Relaxed structures: Ta2Nb2Pt

A uniaxial stress strained Ta2Nb2Pt along [010]. Positive strain is tensile. Indices refer to the conventional cell of the ordered crystal (Cm). On the tetragonal axes of the simpler crystal in which Ta and Nb aren't told apart, [010] is of the type <001>. The atoms and the rest of the lattice relaxed, so that the only stress is the imposed one.

Ta2Nb2Pt (Cm), relaxed in BEEF-vdW (VASP):
{"group": "Cm", "cell": {"a": 10.172, "b": 3.418, "c": 7.192, "beta": 134.95}, "sites": [["Nb", "2a", 0.3045, 0.5, 0.4055], ["Nb", "2a", 0.3967, 0, 0.2017], ["Pt", "2a", 0.498, 0.5, 0.9979], ["Ta", "2a", 0.1023, 0.5, 0.8008], ["Ta", "2a", 0.1985, 0, 0.5941]]}

Ta2Nb2Pt (Cm), relaxed in HISS (our DFT code):
{"group": "Cm", "cell": {"a": 10.067, "b": 3.401, "c": 7.117, "beta": 134.95}, "sites": [["Nb", "2a", 0.3041, 0.5, 0.4042], ["Nb", "2a", 0.3971, 0, 0.2021], ["Pt", "2a", 0.4979, 0.5, 0.9981], ["Ta", "2a", 0.1022, 0.5, 0.8015], ["Ta", "2a", 0.1989, 0, 0.594]]}

Ta2Nb2Pt (Cm), relaxed in LDA (SIESTA):
{"group": "Cm", "cell": {"a": 9.966, "b": 3.353, "c": 7.048, "beta": 134.99}, "sites": [["Nb", "2a", 0.3042, 0.5, 0.4073], ["Nb", "2a", 0.3957, 0, 0.1999], ["Pt", "2a", 0.4979, 0.5, 0.9973], ["Ta", "2a", 0.1037, 0.5, 0.8021], ["Ta", "2a", 0.1985, 0, 0.5934]]}

Ta2Nb2Pt (Cm), +1.2% uniaxial strain along [010], relaxed in r2SCAN (our DFT code):
{"group": "Cm", "cell": {"a": 10.062, "b": 3.441, "c": 7.115, "beta": 134.94}, "sites": [["Nb", "2a", 0.3042, 0.5, 0.4059], ["Nb", "2a", 0.3962, 0, 0.2006], ["Pt", "2a", 0.4978, 0.5, 0.9975], ["Ta", "2a", 0.1028, 0.5, 0.8016], ["Ta", "2a", 0.199, 0, 0.5943]]}

Ta2Nb2Pt (Cm), +1.2% uniaxial strain along [010], relaxed in PBEsol (our DFT code):
{"group": "Cm", "cell": {"a": 9.99, "b": 3.419, "c": 7.064, "beta": 134.96}, "sites": [["Nb", "2a", 0.3043, 0.5, 0.4064], ["Nb", "2a", 0.3957, 0, 0.2002], ["Pt", "2a", 0.498, 0.5, 0.998], ["Ta", "2a", 0.1033, 0.5, 0.802], ["Ta", "2a", 0.1987, 0, 0.5934]]}

Ta2Nb2Pt (Cm), +1.2% uniaxial strain along [010], relaxed in BEEF-vdW (VASP):
{"group": "Cm", "cell": {"a": 10.128, "b": 3.459, "c": 7.161, "beta": 134.95}, "sites": [["Nb", "2a", 0.3047, 0.5, 0.4058], ["Nb", "2a", 0.3966, 0, 0.2016], ["Pt", "2a", 0.498, 0.5, 0.998], ["Ta", "2a", 0.1023, 0.5, 0.8007], ["Ta", "2a", 0.1984, 0, 0.5939]]}

Ta2Nb2Pt (Cm), +1.2% uniaxial strain along [010], relaxed in HISS (our DFT code):
{"group": "Cm", "cell": {"a": 10.024, "b": 3.441, "c": 7.087, "beta": 134.96}, "sites": [["Nb", "2a", 0.3041, 0.5, 0.4045], ["Nb", "2a", 0.3968, 0, 0.2018], ["Pt", "2a", 0.4979, 0.5, 0.9982], ["Ta", "2a", 0.1023, 0.5, 0.8016], ["Ta", "2a", 0.1988, 0, 0.5938]]}

Ta2Nb2Pt (Cm), +1.2% uniaxial strain along [010], relaxed in HSE06 (our DFT code):
{"group": "Cm", "cell": {"a": 10.032, "b": 3.447, "c": 7.092, "beta": 134.96}, "sites": [["Nb", "2a", 0.3047, 0.5, 0.4056], ["Nb", "2a", 0.3964, 0, 0.2017], ["Pt", "2a", 0.498, 0.5, 0.9983], ["Ta", "2a", 0.1025, 0.5, 0.8012], ["Ta", "2a", 0.1984, 0, 0.5932]]}

Ta2Nb2Pt (Cm), +2.4% uniaxial strain along [010], relaxed in r2SCAN (our DFT code):
{"group": "Cm", "cell": {"a": 10.02, "b": 3.482, "c": 7.085, "beta": 134.95}, "sites": [["Nb", "2a", 0.3043, 0.5, 0.4062], ["Nb", "2a", 0.3961, 0, 0.2005], ["Pt", "2a", 0.4978, 0.5, 0.9976], ["Ta", "2a", 0.1029, 0.5, 0.8016], ["Ta", "2a", 0.1989, 0, 0.5941]]}

Ta2Nb2Pt (Cm), +2.4% uniaxial strain along [010], relaxed in PBEsol (our DFT code):
{"group": "Cm", "cell": {"a": 9.948, "b": 3.46, "c": 7.034, "beta": 134.96}, "sites": [["Nb", "2a", 0.3044, 0.5, 0.4066], ["Nb", "2a", 0.3956, 0, 0.2001], ["Pt", "2a", 0.498, 0.5, 0.998], ["Ta", "2a", 0.1034, 0.5, 0.8019], ["Ta", "2a", 0.1987, 0, 0.5933]]}

Ta2Nb2Pt (Cm), +2.4% uniaxial strain along [010], relaxed in BEEF-vdW (VASP):
{"group": "Cm", "cell": {"a": 10.085, "b": 3.5, "c": 7.13, "beta": 134.95}, "sites": [["Nb", "2a", 0.3048, 0.5, 0.4061], ["Nb", "2a", 0.3965, 0, 0.2015], ["Pt", "2a", 0.498, 0.5, 0.998], ["Ta", "2a", 0.1024, 0.5, 0.8006], ["Ta", "2a", 0.1983, 0, 0.5937]]}

Ta2Nb2Pt (Cm), +2.4% uniaxial strain along [010], relaxed in HISS (our DFT code):
{"group": "Cm", "cell": {"a": 9.982, "b": 3.481, "c": 7.057, "beta": 134.97}, "sites": [["Nb", "2a", 0.3041, 0.5, 0.4049], ["Nb", "2a", 0.3966, 0, 0.2015], ["Pt", "2a", 0.498, 0.5, 0.9983], ["Ta", "2a", 0.1026, 0.5, 0.8017], ["Ta", "2a", 0.1987, 0, 0.5935]]}

Ta2Nb2Pt (Cm), +2.4% uniaxial strain along [010], relaxed in HSE06 (our DFT code):
{"group": "Cm", "cell": {"a": 9.99, "b": 3.488, "c": 7.062, "beta": 134.96}, "sites": [["Nb", "2a", 0.3048, 0.5, 0.406], ["Nb", "2a", 0.3961, 0, 0.2014], ["Pt", "2a", 0.498, 0.5, 0.9984], ["Ta", "2a", 0.1028, 0.5, 0.8014], ["Ta", "2a", 0.1983, 0, 0.5929]]}

Ta2Nb2Pt (Cm), +3.6% uniaxial strain along [010], relaxed in r2SCAN (our DFT code):
{"group": "Cm", "cell": {"a": 9.978, "b": 3.523, "c": 7.056, "beta": 134.96}, "sites": [["Nb", "2a", 0.3044, 0.5, 0.4065], ["Nb", "2a", 0.3959, 0, 0.2002], ["Pt", "2a", 0.4978, 0.5, 0.9977], ["Ta", "2a", 0.1031, 0.5, 0.8016], ["Ta", "2a", 0.1989, 0, 0.5939]]}

Ta2Nb2Pt (Cm), +3.6% uniaxial strain along [010], relaxed in PBEsol (our DFT code):
{"group": "Cm", "cell": {"a": 9.906, "b": 3.5, "c": 7.004, "beta": 134.96}, "sites": [["Nb", "2a", 0.3044, 0.5, 0.4068], ["Nb", "2a", 0.3955, 0, 0.1999], ["Pt", "2a", 0.498, 0.5, 0.9981], ["Ta", "2a", 0.1035, 0.5, 0.802], ["Ta", "2a", 0.1986, 0, 0.5932]]}

Ta2Nb2Pt (Cm), +3.6% uniaxial strain along [010], relaxed in BEEF-vdW (VASP):
{"group": "Cm", "cell": {"a": 10.042, "b": 3.541, "c": 7.1, "beta": 134.96}, "sites": [["Nb", "2a", 0.3049, 0.5, 0.4064], ["Nb", "2a", 0.3963, 0, 0.2013], ["Pt", "2a", 0.498, 0.5, 0.9981], ["Ta", "2a", 0.1026, 0.5, 0.8007], ["Ta", "2a", 0.1982, 0, 0.5935]]}

Ta2Nb2Pt (Cm), +3.6% uniaxial strain along [010], relaxed in HISS (our DFT code):
{"group": "Cm", "cell": {"a": 9.941, "b": 3.522, "c": 7.028, "beta": 134.97}, "sites": [["Nb", "2a", 0.3042, 0.5, 0.4054], ["Nb", "2a", 0.3962, 0, 0.2011], ["Pt", "2a", 0.4981, 0.5, 0.9985], ["Ta", "2a", 0.103, 0.5, 0.8019], ["Ta", "2a", 0.1986, 0, 0.5931]]}

Ta2Nb2Pt (Cm), +3.6% uniaxial strain along [010], relaxed in HSE06 (our DFT code):
{"group": "Cm", "cell": {"a": 9.948, "b": 3.529, "c": 7.033, "beta": 134.97}, "sites": [["Nb", "2a", 0.3048, 0.5, 0.4064], ["Nb", "2a", 0.3958, 0, 0.201], ["Pt", "2a", 0.498, 0.5, 0.9984], ["Ta", "2a", 0.1032, 0.5, 0.8016], ["Ta", "2a", 0.1982, 0, 0.5925]]}

Ta2Nb2Pt (Cm), +3.6% uniaxial strain along [010], relaxed in LDA (SIESTA):
{"group": "Cm", "cell": {"a": 9.839, "b": 3.473, "c": 6.957, "beta": 134.99}, "sites": [["Nb", "2a", 0.1959, 0, 0.8007], ["Nb", "2a", 0.3964, 0, 0.5921], ["Pt", "2a", 0.0003, 0, 0.0024], ["Ta", "2a", 0.1054, 0.5, 0.407], ["Ta", "2a", 0.3019, 0.5, 0.1978]]}

Ta2Nb2Pt (Cm), +3.6% uniaxial strain along [010], other dimensions held, relaxed in r2SCAN (our DFT code):
{"group": "Cm", "cell": {"a": 10.105, "b": 3.523, "c": 7.145, "beta": 134.94}, "sites": [["Nb", "2a", 0.3044, 0.5, 0.4062], ["Nb", "2a", 0.3964, 0, 0.2008], ["Pt", "2a", 0.4976, 0.5, 0.9971], ["Ta", "2a", 0.1026, 0.5, 0.8012], ["Ta", "2a", 0.1989, 0, 0.5946]]}

Ta2Nb2Pt (Cm), +3.6% uniaxial strain along [010], other dimensions held, relaxed in PBEsol (our DFT code):
{"group": "Cm", "cell": {"a": 10.033, "b": 3.5, "c": 7.094, "beta": 134.96}, "sites": [["Nb", "2a", 0.3045, 0.5, 0.4066], ["Nb", "2a", 0.3959, 0, 0.2005], ["Pt", "2a", 0.4979, 0.5, 0.9976], ["Ta", "2a", 0.103, 0.5, 0.8015], ["Ta", "2a", 0.1987, 0, 0.5939]]}

Ta2Nb2Pt (Cm), +3.6% uniaxial strain along [010], other dimensions held, relaxed in BEEF-vdW (VASP):
{"group": "Cm", "cell": {"a": 10.172, "b": 3.541, "c": 7.192, "beta": 134.94}, "sites": [["Nb", "2a", 0.3051, 0.5, 0.4062], ["Nb", "2a", 0.3968, 0, 0.202], ["Pt", "2a", 0.4978, 0.5, 0.9976], ["Ta", "2a", 0.1021, 0.5, 0.8001], ["Ta", "2a", 0.1982, 0, 0.5942]]}

Ta2Nb2Pt (Cm), +3.6% uniaxial strain along [010], other dimensions held, relaxed in HISS (our DFT code):
{"group": "Cm", "cell": {"a": 10.067, "b": 3.522, "c": 7.117, "beta": 134.95}, "sites": [["Nb", "2a", 0.3042, 0.5, 0.4049], ["Nb", "2a", 0.3968, 0, 0.2018], ["Pt", "2a", 0.4978, 0.5, 0.9979], ["Ta", "2a", 0.1024, 0.5, 0.8015], ["Ta", "2a", 0.1987, 0, 0.5938]]}

Ta2Nb2Pt (Cm), +3.6% uniaxial strain along [010], other dimensions held, relaxed in HSE06 (our DFT code):
{"group": "Cm", "cell": {"a": 10.074, "b": 3.529, "c": 7.122, "beta": 134.95}, "sites": [["Nb", "2a", 0.3049, 0.5, 0.406], ["Nb", "2a", 0.3963, 0, 0.2017], ["Pt", "2a", 0.4978, 0.5, 0.9979], ["Ta", "2a", 0.1026, 0.5, 0.801], ["Ta", "2a", 0.1983, 0, 0.5933]]}
